Computed properties of CaPdZnGe (R3m)

This crystal was modelled from CaPdGaGe (R3m) by replacing Ga by Zn.

Method
We optimised the atoms and lattice with plane-wave r2SCAN in our DFT code, keeping the symmetry. For comparison we relaxed it with PBEsol (our DFT code).

Computing times, on virtual CPUs of a shared Intel Xeon server
Method | k-points | One run
r2SCAN (our DFT code) | 10×10×10 | 1.9 min on 1 CPU
PBEsol (our DFT code) | 10×10×10 | 81 s on 1 CPU
r2SCAN+D3(BJ)-ATM (our DFT code) | 10×10×10 | 76 s on 1 CPU
SCAN+rVV10 (VASP) | 10×10×10 | not given
HSE06 (our DFT code) | 8×8×8 | 2.1 min on 4 CPUs
One run is the wall time to compute the 4-atom cell from scratch, at fixed geometry with those k-points, plus any analysis of its bands, orbitals and charges, which differs between methods.

The plasma energy is the unscreened one, from the bands' slopes on the Fermi surface, which was sampled on a fine grid of its own, and not on the k-mesh. It is not the plasmon's energy, which is shifted by transitions between bands. Among metals that have been measured, Drude fits to optical data mostly come within 10% of such values for simple and noble metals. They are up to about 40% lower for transition metals and their compounds, and lower still for strongly correlated ones. The mean over directions is a root mean square. The resistivity is only the part that phonons cause in a perfect, ordered crystal, by the Boltzmann equation with harmonic phonons and no thermal expansion. In tests, half of 74 compounds measured 1.1 to 2 times r2SCAN's value, or 1.2 to 2.1 times PBEsol's, in part from their defects. A quarter measured more, carbides often several times as much, and a few about a third less than was computed. The mean over directions is the inverse of the mean conductivity, and is near a polycrystal's value.

Structure
Trigonal, R3m (No. 160, hexagonal axes), with a = 4.336 Å, c = 15.199 Å
Ca 3a (0, 0, 0.0017)
Zn 3a (0, 0, 0.5329)
Ge 3a (0, 0, 0.7991)
Pd 3a (0, 0, 0.1933)

Stability
At 0 K, r2SCAN finds no imaginary vibration in a supercell of 256 atoms.

Properties
Method | Formation energy (eV/atom) | Volume per atom (Å³) | Resistivity from phonons at 300 K (mean over directions), in μΩ cm | Drude plasma energy (mean over directions), in eV
r2SCAN | −0.554 | 20.62 | 37.2 | 4.80
PBEsol | −0.530 | 20.17 | 37.9 | 4.79

It has no band gap in r2SCAN. It has none in HSE06 either.